Relaxed structures: SrZrO3

Films of SrZrO3 were cut with (001), (010) or (110) faces. Each has the bulk's composition, and bare surfaces. Indices refer to the conventional cell of the ordered crystal (C2/c). The in-plane lattice was held at the bulk's, and all atoms relaxed.

SrZrO3 (C2/c), relaxed in r2SCAN+D3(BJ):
{"group": "C2/c", "cell": {"a": 11.131, "b": 10.006, "c": 5.554, "beta": 94.3}, "sites": [["O", "8f", 0.0973, 0.4242, 0.9372], ["O", "8f", 0.1019, 0.2819, 0.4557], ["O", "8f", 0.1285, 0.1107, 0.8792], ["Sr", "8f", 0.2175, 0.1068, 0.2888], ["Zr", "4e", 0, 0.2283, 0.75], ["Zr", "4e", 0, 0.415, 0.25]]}

The (001) surface of SrZrO3 (C2/c), 11.1 Å film, relaxed in r2SCAN+D3(BJ):
40
Lattice="7.4834 0.0042 0 -0.7994 7.4406 0 0 0 23.5739" pbc="T T F"
O 1.489 2.247 6.623
O 3.19 5.164 6.84
O 5.373 0.573 7.212
Sr 6.631 2.697 7.325
Sr 1.289 7.262 7.263
Zr 4.81 6.15 7.642
Zr 2.714 3.317 7.735
O 6.773 5.687 7.685
O 4.583 3.591 8.73
O 2.682 1.455 8.911
O 1.904 4.139 9.337
O 7.167 2.076 9.488
O 4.224 6.308 9.534
Sr 4.933 1.218 10.094
Sr -0.12 5.176 10.279
Zr 1.361 1.802 10.46
Zr 3.766 4.54 10.468
O 0.478 7.424 11.131
O 3.277 2.681 11.446
O 5.391 4.737 11.639
O 0.659 3.277 11.935
O 2.773 5.333 12.128
O 5.573 0.59 12.443
Zr 2.285 3.474 13.106
Zr 4.69 6.212 13.114
Sr 6.17 2.837 13.295
Sr 1.118 6.795 13.48
O 1.827 1.705 14.04
O 6.367 5.942 14.086
O 4.147 3.874 14.237
O 3.369 6.558 14.663
O 1.467 4.423 14.844
Zr 3.337 4.697 15.838
Zr 1.24 1.863 15.932
O 6.761 2.33 15.889
Sr 6.903 5.321 16.249
Sr 4.762 0.751 16.311
O 0.678 7.44 16.362
O 2.86 2.85 16.734
O 4.562 5.767 16.951

The (010) surface of SrZrO3 (C2/c), 10.0 Å film, relaxed in HSE06:
40
Lattice="5.5627 0.0117 0 -0.8294 11.1428 0 0 0 21.447" pbc="T T F"
O -0.093 4.582 6.566
O 2.045 6.566 6.566
Zr 3.757 5.58 6.783
O 4.837 1.364 6.867
Sr 1.179 2.523 6.945
Sr 0.773 8.626 6.945
O 2.678 9.796 6.867
O 2.739 4.39 7.93
O 4.775 6.771 7.93
Zr 4.172 0.009 8.015
Zr 0.976 5.574 8.32
O 2.425 1.17 8.545
O -0.473 9.979 8.545
O 0.425 4.099 9.505
O 1.527 7.049 9.505
Sr 3.756 3.109 9.697
Sr 3.759 8.051 9.697
Zr 1.391 0.003 9.851
O 5.146 1.091 9.987
O 2.369 10.07 9.987
O 2.365 1.085 11.46
O -0.413 10.064 11.46
Zr 4.172 0.009 11.596
Sr 0.974 3.103 11.75
Sr 0.978 8.046 11.75
O 3.206 4.105 11.942
O 4.308 7.055 11.942
O 5.207 1.176 12.902
O 2.308 9.985 12.902
Zr 3.757 5.58 13.127
Zr 1.391 0.003 13.432
O -0.042 4.384 13.517
O 1.994 6.765 13.517
Sr 3.96 2.529 14.502
Sr 3.555 8.632 14.502
O 2.056 1.359 14.58
O -0.104 9.79 14.58
Zr 0.976 5.574 14.664
O 2.689 4.588 14.88
O 4.826 6.572 14.88

The (010) surface of SrZrO3 (C2/c), 10.0 Å film, relaxed in PBEsol:
40
Lattice="5.5437 0 0 -0.8498 11.0678 0 0 0 21.447" pbc="T T F"
O -0.087 4.548 6.582
O 2.009 6.519 6.582
Zr 3.733 5.534 6.781
O 4.809 1.36 6.87
O 2.657 9.708 6.87
Sr 1.175 2.503 6.977
Sr 0.747 8.565 6.977
O 2.729 4.345 7.943
O 4.736 6.723 7.943
Zr 4.158 0 8.032
Zr 0.961 5.534 8.314
O 2.423 1.173 8.557
O -0.501 9.895 8.557
O 0.433 4.04 9.503
O 1.489 7.028 9.503
Sr 3.737 3.079 9.706
Sr 3.729 7.988 9.706
Zr 1.386 0 9.856
O 5.13 1.084 9.987
O 2.336 9.983 9.987
O 2.358 1.084 11.46
O -0.436 9.983 11.46
Zr 4.158 0 11.591
Sr 0.965 3.079 11.741
Sr 0.957 7.988 11.741
O 3.205 4.04 11.944
O 4.261 7.028 11.944
O 5.195 1.173 12.89
O 2.27 9.895 12.89
Zr 3.733 5.534 13.133
Zr 1.386 0 13.415
O -0.042 4.345 13.504
O 1.964 6.723 13.504
Sr 3.947 2.503 14.47
Sr 3.519 8.565 14.47
O 2.037 1.36 14.577
O -0.115 9.708 14.577
Zr 0.961 5.534 14.666
O 2.685 4.548 14.865
O 4.781 6.519 14.865

The (010) surface of SrZrO3 (C2/c), 10.0 Å film, relaxed in r2SCAN:
40
Lattice="5.5684 0.0071 0 -0.8394 11.1395 0 0 0 21.447" pbc="T T F"
O -0.088 4.577 6.549
O 2.032 6.567 6.549
Zr 3.757 5.575 6.754
O 4.826 1.375 6.855
Sr 1.19 2.519 6.929
Sr 0.755 8.624 6.929
O 2.687 9.775 6.855
O 2.742 4.38 7.913
O 4.771 6.77 7.913
Zr 4.176 0.005 8.011
Zr 0.972 5.572 8.304
O 2.427 1.173 8.54
O -0.483 9.97 8.54
O 0.432 4.084 9.496
O 1.513 7.059 9.496
Sr 3.746 3.104 9.696
Sr 3.767 8.046 9.696
Zr 1.392 0.002 9.849
O 5.152 1.095 9.986
O 2.361 10.055 9.986
O 2.368 1.091 11.461
O -0.423 10.052 11.461
Zr 4.176 0.005 11.598
Sr 0.962 3.101 11.75
Sr 0.983 8.042 11.75
O 3.216 4.088 11.951
O 4.297 7.062 11.951
O 5.212 1.176 12.907
O 2.302 9.974 12.907
Zr 3.757 5.575 13.142
Zr 1.392 0.002 13.436
O -0.042 4.377 13.533
O 1.987 6.767 13.533
Sr 3.974 2.522 14.518
Sr 3.539 8.628 14.518
O 2.042 1.372 14.592
O -0.097 9.771 14.592
Zr 0.972 5.572 14.693
O 2.696 4.58 14.898
O 4.817 6.57 14.898

The (010) surface of SrZrO3 (C2/c), 10.0 Å film, relaxed in r2SCAN+D3(BJ):
40
Lattice="5.5545 0.0038 0 -0.8438 11.0992 0 0 0 21.447" pbc="T T F"
O -0.089 4.556 6.549
O 2.022 6.545 6.549
Zr 3.744 5.552 6.754
O 4.812 1.37 6.852
Sr 1.195 2.505 6.921
Sr 0.739 8.596 6.921
O 2.676 9.735 6.852
O 2.732 4.36 7.916
O 4.756 6.745 7.916
Zr 4.166 0.003 8.013
Zr 0.967 5.551 8.31
O 2.421 1.17 8.541
O -0.488 9.931 8.541
O 0.425 4.069 9.503
O 1.509 7.032 9.503
Sr 3.729 3.093 9.702
Sr 3.759 8.012 9.702
Zr 1.389 0.001 9.851
O 5.139 1.092 9.987
O 2.349 10.013 9.987
O 2.362 1.09 11.46
O -0.428 10.011 11.46
Zr 4.166 0.003 11.596
Sr 0.952 3.091 11.745
Sr 0.982 8.01 11.745
O 3.202 4.071 11.944
O 4.286 7.034 11.944
O 5.198 1.172 12.906
O 2.29 9.933 12.906
Zr 3.744 5.552 13.137
Zr 1.389 0.001 13.434
O -0.045 4.358 13.531
O 1.979 6.743 13.531
Sr 3.972 2.507 14.525
Sr 3.516 8.598 14.525
O 2.035 1.368 14.595
O -0.101 9.733 14.595
Zr 0.967 5.551 14.692
O 2.689 4.558 14.898
O 4.799 6.547 14.898

The (110) surface of SrZrO3 (C2/c), 11.1 Å film, relaxed in HSE06:
30
Lattice="5.5627 0.0087 0 -0.4147 7.487 0 0 0 23.9368" pbc="T T F"
O 0.365 0.752 6.203
Zr 0.968 2.449 6.619
O 5.178 3.803 6.789
Sr 0.349 6.194 7.4
O 2.603 6.195 8.232
O 1.749 2.414 8.336
Sr 3.82 3.488 8.93
O 5.068 5.617 9.58
O 4.42 1.118 9.805
Zr 3.319 6.775 9.918
Sr 1.016 1.905 10.639
O 2.341 4.545 10.715
O 1.619 7.244 11.081
Zr 0.558 5.501 11.34
O 5.165 3.629 11.823
O 4.27 6.22 12.114
Zr 3.315 4.34 12.597
O 2.254 2.597 12.855
O 1.532 5.295 13.222
Sr 3.271 0.448 13.298
Zr 0.554 3.066 14.019
O 5.43 1.243 14.132
O 4.367 4.232 14.356
Sr 0.053 6.352 15.007
O 2.124 7.426 15.601
O 1.269 3.646 15.704
Sr 3.524 3.646 16.537
O 4.257 6.045 17.147
Zr 2.904 7.391 17.318
O 3.923 1.602 17.734

The (110) surface of SrZrO3 (C2/c), 11.1 Å film, relaxed in PBEsol:
30
Lattice="5.5437 0 0 -0.4249 7.4465 0 0 0 23.9368" pbc="T T F"
O 0.342 0.791 6.249
Zr 0.999 2.481 6.642
O 5.168 3.809 6.848
Sr 0.331 6.196 7.433
O 2.578 6.168 8.233
O 1.759 2.395 8.374
Sr 3.833 3.448 8.958
O 5.041 5.576 9.584
O 4.421 1.119 9.811
Zr 3.298 6.733 9.929
Sr 1.023 1.902 10.648
O 2.327 4.516 10.707
O 1.609 7.216 11.098
Zr 0.548 5.472 11.343
O 5.14 3.591 11.814
O 4.248 6.19 12.123
Zr 3.296 4.308 12.594
O 2.235 2.564 12.838
O 1.517 5.264 13.23
Sr 3.246 0.432 13.289
Zr 0.546 3.048 14.007
O 5.392 1.214 14.126
O 4.347 4.204 14.353
Sr 0.011 6.332 14.978
O 2.086 7.385 15.563
O 1.267 3.612 15.703
Sr 3.514 3.584 16.504
O 4.22 5.971 17.089
Zr 2.846 7.299 17.295
O 3.927 1.543 17.687

The (110) surface of SrZrO3 (C2/c), 11.1 Å film, relaxed in r2SCAN:
30
Lattice="5.5684 0.0053 0 -0.4197 7.4982 0 0 0 23.9368" pbc="T T F"
O 0.341 0.802 6.201
Zr 0.988 2.495 6.612
O 5.188 3.842 6.805
Sr 0.321 6.243 7.396
O 2.6 6.221 8.208
O 1.755 2.419 8.346
Sr 3.848 3.478 8.944
O 5.068 5.627 9.576
O 4.428 1.123 9.805
Zr 3.313 6.783 9.91
Sr 1.027 1.914 10.642
O 2.345 4.556 10.704
O 1.618 7.259 11.087
Zr 0.553 5.511 11.339
O 5.162 3.626 11.805
O 4.277 6.231 12.132
Zr 3.317 4.341 12.598
O 2.253 2.593 12.85
O 1.526 5.297 13.233
Sr 3.263 0.44 13.295
Zr 0.558 3.069 14.027
O 5.43 1.236 14.132
O 4.371 4.231 14.361
Sr 0.022 6.374 14.993
O 2.115 7.433 15.591
O 1.271 3.631 15.729
Sr 3.549 3.609 16.541
O 4.251 6.016 17.132
Zr 2.883 7.358 17.325
O 3.949 1.552 17.736

The (110) surface of SrZrO3 (C2/c), 11.1 Å film, relaxed in r2SCAN+D3(BJ):
30
Lattice="5.5546 0.0029 0 -0.4219 7.4715 0 0 0 23.9368" pbc="T T F"
O 0.336 0.807 6.197
Zr 0.99 2.494 6.613
O 5.175 3.835 6.811
Sr 0.316 6.231 7.403
O 2.595 6.195 8.209
O 1.752 2.403 8.348
Sr 3.842 3.462 8.945
O 5.056 5.603 9.578
O 4.422 1.123 9.804
Zr 3.304 6.759 9.912
Sr 1.029 1.914 10.644
O 2.335 4.532 10.703
O 1.613 7.238 11.088
Zr 0.55 5.493 11.341
O 5.149 3.607 11.809
O 4.262 6.211 12.128
Zr 3.307 4.322 12.596
O 2.244 2.578 12.849
O 1.522 5.283 13.233
Sr 3.249 0.43 13.293
Zr 0.553 3.057 14.025
O 5.411 1.224 14.133
O 4.355 4.216 14.358
Sr 0.015 6.353 14.991
O 2.105 7.412 15.589
O 1.262 3.621 15.728
Sr 3.54 3.584 16.534
O 4.237 5.983 17.126
Zr 2.867 7.321 17.324
O 3.943 1.537 17.74
